Relaxed structures: Ta2TiSi2C5

Hydrostatic pressure was applied to Ta2TiSi2C5. The atoms and the lattice relaxed at each pressure.

Ta2TiSi2C5 (P3m1), relaxed in r2SCAN (VASP):
{"group": "P3m1", "cell": {"a": 3.241, "c": 13.634}, "sites": [["C", "1a", 0, 0, 0.5283], ["C", "1a", 0, 0, 0.9599], ["C", "1b", "1/3", "2/3", 0.1646], ["C", "1b", "1/3", "2/3", 0.7479], ["C", "1c", "2/3", "1/3", 0.3458], ["Si", "1a", 0, 0, 0.388], ["Si", "1c", "2/3", "1/3", 0.2041], ["Ta", "1a", 0, 0, 0.8066], ["Ta", "1b", "1/3", "2/3", 0.5948], ["Ti", "1b", "1/3", "2/3", 0.0101]]}

Ta2TiSi2C5 (P3m1), relaxed in PBEsol (VASP):
{"group": "P3m1", "cell": {"a": 3.226, "c": 13.595}, "sites": [["C", "1a", 0, 0, 0.5282], ["C", "1a", 0, 0, 0.9603], ["C", "1b", "1/3", "2/3", 0.164], ["C", "1b", "1/3", "2/3", 0.7482], ["C", "1c", "2/3", "1/3", 0.3454], ["Si", "1a", 0, 0, 0.3874], ["Si", "1c", "2/3", "1/3", 0.203], ["Ta", "1a", 0, 0, 0.8078], ["Ta", "1b", "1/3", "2/3", 0.5956], ["Ti", "1b", "1/3", "2/3", 0.0101]]}

Ta2TiSi2C5 (P3m1), relaxed in OFR2 (VASP):
{"group": "P3m1", "cell": {"a": 3.238, "c": 13.635}, "sites": [["C", "1a", 0, 0, 0.5285], ["C", "1a", 0, 0, 0.9602], ["C", "1b", "1/3", "2/3", 0.1638], ["C", "1b", "1/3", "2/3", 0.7482], ["C", "1c", "2/3", "1/3", 0.3455], ["Si", "1a", 0, 0, 0.3878], ["Si", "1c", "2/3", "1/3", 0.2033], ["Ta", "1a", 0, 0, 0.8073], ["Ta", "1b", "1/3", "2/3", 0.5954], ["Ti", "1b", "1/3", "2/3", 0.01]]}

Ta2TiSi2C5 (P3m1), at 5 GPa, relaxed in r2SCAN (VASP):
{"group": "P3m1", "cell": {"a": 3.213, "c": 13.551}, "sites": [["C", "1a", 0, 0, 0.5272], ["C", "1a", 0, 0, 0.9605], ["C", "1b", "1/3", "2/3", 0.1651], ["C", "1b", "1/3", "2/3", 0.7473], ["C", "1c", "2/3", "1/3", 0.3455], ["Si", "1a", 0, 0, 0.3874], ["Si", "1c", "2/3", "1/3", 0.2041], ["Ta", "1a", 0, 0, 0.8072], ["Ta", "1b", "1/3", "2/3", 0.5945], ["Ti", "1b", "1/3", "2/3", 0.0111]]}

Ta2TiSi2C5 (P3m1), at 5 GPa, relaxed in PBEsol (VASP):
{"group": "P3m1", "cell": {"a": 3.197, "c": 13.518}, "sites": [["C", "1a", 0, 0, 0.527], ["C", "1a", 0, 0, 0.961], ["C", "1b", "1/3", "2/3", 0.1644], ["C", "1b", "1/3", "2/3", 0.7475], ["C", "1c", "2/3", "1/3", 0.3451], ["Si", "1a", 0, 0, 0.3868], ["Si", "1c", "2/3", "1/3", 0.2031], ["Ta", "1a", 0, 0, 0.8085], ["Ta", "1b", "1/3", "2/3", 0.5953], ["Ti", "1b", "1/3", "2/3", 0.0113]]}

Ta2TiSi2C5 (P3m1), at 5 GPa, relaxed in OFR2 (VASP):
{"group": "P3m1", "cell": {"a": 3.209, "c": 13.555}, "sites": [["C", "1a", 0, 0, 0.5273], ["C", "1a", 0, 0, 0.9609], ["C", "1b", "1/3", "2/3", 0.1643], ["C", "1b", "1/3", "2/3", 0.7474], ["C", "1c", "2/3", "1/3", 0.3452], ["Si", "1a", 0, 0, 0.3872], ["Si", "1c", "2/3", "1/3", 0.2034], ["Ta", "1a", 0, 0, 0.808], ["Ta", "1b", "1/3", "2/3", 0.5952], ["Ti", "1b", "1/3", "2/3", 0.0111]]}

Ta2TiSi2C5 (P3m1), at 10 GPa, relaxed in r2SCAN (VASP):
{"group": "P3m1", "cell": {"a": 3.186, "c": 13.479}, "sites": [["C", "1a", 0, 0, 0.5263], ["C", "1a", 0, 0, 0.961], ["C", "1b", "1/3", "2/3", 0.1655], ["C", "1b", "1/3", "2/3", 0.7467], ["C", "1c", "2/3", "1/3", 0.3453], ["Si", "1a", 0, 0, 0.3869], ["Si", "1c", "2/3", "1/3", 0.2041], ["Ta", "1a", 0, 0, 0.8079], ["Ta", "1b", "1/3", "2/3", 0.5943], ["Ti", "1b", "1/3", "2/3", 0.0121]]}

Ta2TiSi2C5 (P3m1), at 10 GPa, relaxed in PBEsol (VASP):
{"group": "P3m1", "cell": {"a": 3.17, "c": 13.449}, "sites": [["C", "1a", 0, 0, 0.526], ["C", "1a", 0, 0, 0.9615], ["C", "1b", "1/3", "2/3", 0.1649], ["C", "1b", "1/3", "2/3", 0.7468], ["C", "1c", "2/3", "1/3", 0.3449], ["Si", "1a", 0, 0, 0.3862], ["Si", "1c", "2/3", "1/3", 0.2031], ["Ta", "1a", 0, 0, 0.8092], ["Ta", "1b", "1/3", "2/3", 0.5951], ["Ti", "1b", "1/3", "2/3", 0.0123]]}

Ta2TiSi2C5 (P3m1), at 10 GPa, relaxed in OFR2 (VASP):
{"group": "P3m1", "cell": {"a": 3.181, "c": 13.484}, "sites": [["C", "1a", 0, 0, 0.5262], ["C", "1a", 0, 0, 0.9614], ["C", "1b", "1/3", "2/3", 0.1648], ["C", "1b", "1/3", "2/3", 0.7467], ["C", "1c", "2/3", "1/3", 0.345], ["Si", "1a", 0, 0, 0.3866], ["Si", "1c", "2/3", "1/3", 0.2034], ["Ta", "1a", 0, 0, 0.8087], ["Ta", "1b", "1/3", "2/3", 0.5949], ["Ti", "1b", "1/3", "2/3", 0.0122]]}

Ta2TiSi2C5 (P3m1), at 15 GPa, relaxed in r2SCAN (VASP):
{"group": "P3m1", "cell": {"a": 3.162, "c": 13.415}, "sites": [["C", "1a", 0, 0, 0.5253], ["C", "1a", 0, 0, 0.9615], ["C", "1b", "1/3", "2/3", 0.1658], ["C", "1b", "1/3", "2/3", 0.7461], ["C", "1c", "2/3", "1/3", 0.3451], ["Si", "1a", 0, 0, 0.3864], ["Si", "1c", "2/3", "1/3", 0.2042], ["Ta", "1a", 0, 0, 0.8085], ["Ta", "1b", "1/3", "2/3", 0.5942], ["Ti", "1b", "1/3", "2/3", 0.0129]]}

Ta2TiSi2C5 (P3m1), at 15 GPa, relaxed in PBEsol (VASP):
{"group": "P3m1", "cell": {"a": 3.145, "c": 13.386}, "sites": [["C", "1a", 0, 0, 0.525], ["C", "1a", 0, 0, 0.962], ["C", "1b", "1/3", "2/3", 0.1652], ["C", "1b", "1/3", "2/3", 0.7462], ["C", "1c", "2/3", "1/3", 0.3446], ["Si", "1a", 0, 0, 0.3857], ["Si", "1c", "2/3", "1/3", 0.2032], ["Ta", "1a", 0, 0, 0.8099], ["Ta", "1b", "1/3", "2/3", 0.595], ["Ti", "1b", "1/3", "2/3", 0.0132]]}

Ta2TiSi2C5 (P3m1), at 15 GPa, relaxed in OFR2 (VASP):
{"group": "P3m1", "cell": {"a": 3.156, "c": 13.42}, "sites": [["C", "1a", 0, 0, 0.5252], ["C", "1a", 0, 0, 0.9619], ["C", "1b", "1/3", "2/3", 0.1653], ["C", "1b", "1/3", "2/3", 0.7461], ["C", "1c", "2/3", "1/3", 0.3447], ["Si", "1a", 0, 0, 0.3861], ["Si", "1c", "2/3", "1/3", 0.2035], ["Ta", "1a", 0, 0, 0.8093], ["Ta", "1b", "1/3", "2/3", 0.5947], ["Ti", "1b", "1/3", "2/3", 0.0131]]}

Ta2TiSi2C5 (P3m1), at 20 GPa, relaxed in r2SCAN (VASP):
{"group": "P3m1", "cell": {"a": 3.139, "c": 13.355}, "sites": [["C", "1a", 0, 0, 0.5245], ["C", "1a", 0, 0, 0.9619], ["C", "1b", "1/3", "2/3", 0.1662], ["C", "1b", "1/3", "2/3", 0.7455], ["C", "1c", "2/3", "1/3", 0.3449], ["Si", "1a", 0, 0, 0.386], ["Si", "1c", "2/3", "1/3", 0.2042], ["Ta", "1a", 0, 0, 0.8091], ["Ta", "1b", "1/3", "2/3", 0.5941], ["Ti", "1b", "1/3", "2/3", 0.0137]]}

Ta2TiSi2C5 (P3m1), at 20 GPa, relaxed in PBEsol (VASP):
{"group": "P3m1", "cell": {"a": 3.123, "c": 13.327}, "sites": [["C", "1a", 0, 0, 0.5241], ["C", "1a", 0, 0, 0.9625], ["C", "1b", "1/3", "2/3", 0.1656], ["C", "1b", "1/3", "2/3", 0.7456], ["C", "1c", "2/3", "1/3", 0.3444], ["Si", "1a", 0, 0, 0.3853], ["Si", "1c", "2/3", "1/3", 0.2032], ["Ta", "1a", 0, 0, 0.8105], ["Ta", "1b", "1/3", "2/3", 0.5948], ["Ti", "1b", "1/3", "2/3", 0.014]]}

Ta2TiSi2C5 (P3m1), at 20 GPa, relaxed in OFR2 (VASP):
{"group": "P3m1", "cell": {"a": 3.133, "c": 13.361}, "sites": [["C", "1a", 0, 0, 0.5243], ["C", "1a", 0, 0, 0.9624], ["C", "1b", "1/3", "2/3", 0.1656], ["C", "1b", "1/3", "2/3", 0.7455], ["C", "1c", "2/3", "1/3", 0.3445], ["Si", "1a", 0, 0, 0.3856], ["Si", "1c", "2/3", "1/3", 0.2036], ["Ta", "1a", 0, 0, 0.8099], ["Ta", "1b", "1/3", "2/3", 0.5946], ["Ti", "1b", "1/3", "2/3", 0.0139]]}
